Crystal record: Ca2Hg2CTe (P-6)

Ca2Hg2CTe was modelled from Ca2Hg2CSe (P-6; itself made from CaAgP by substitution) by replacing Se by Te.

Structure relaxed by PBE in the program VASP. Relaxed separately: the machine-learned potential PET-OMat-S.

Computing times, on virtual CPUs of a shared server
Method | k-points | One run
PBE (VASP) | 5×5×4 | 3.6 min on 6 CPUs
r2SCAN (VASP) | 5×5×4 | 5.7 min on 8 CPUs
PET-OMat-S | n/a | under 1 s on 1 CPU
One run is the wall time to compute the 18-atom cell from scratch, at fixed geometry with those k-points, plus any analysis of its bands, orbitals and charges, which differs between methods.

A machine-learned potential finds that this structure, once disturbed, distorts and gains at least 180 meV per atom. The density of states is a broadened average over interpolated bands, and can be 20% or more from the value at the Fermi level itself. The formation energy's elemental references include diamond-cubic C.

Formation energy (eV/atom): PBE gives 0.017, PET-OMat-S gives 0.012
Volume per atom (Å³): PBE gives 24.58, PET-OMat-S gives 24.47
Density of states within 0.4 eV of E_F (states/eV per atom): PBE gives 0.32

It has no band gap in PBE.

At 0 K, PET-OMat-S finds it unstable, with imaginary vibration at the zone centre (down to 107i cm⁻¹).

The crystal is hexagonal (P-6). Its primitive cell in extended XYZ format, in Å:
18
Lattice="7.7597 0 0 -3.8798 6.7201 0 0 0 8.484" pbc="T T T"
C 0 0 2.793
C 0 0 5.691
C 0 4.48 4.242
Ca 1.04 6.59 2.19
Ca 1.307 2.525 2.19
Ca -2.347 4.326 2.19
Ca 1.04 6.59 6.294
Ca 1.307 2.525 6.294
Ca -2.347 4.326 6.294
Te 0 4.48 0
Te 3.88 2.24 0
Te 3.88 2.24 4.242
Hg 1.701 0.047 0
Hg 3.07 5.223 0
Hg 6.868 1.449 0
Hg -1.883 6.467 4.242
Hg 2.663 5.117 4.242
Hg -0.78 1.856 4.242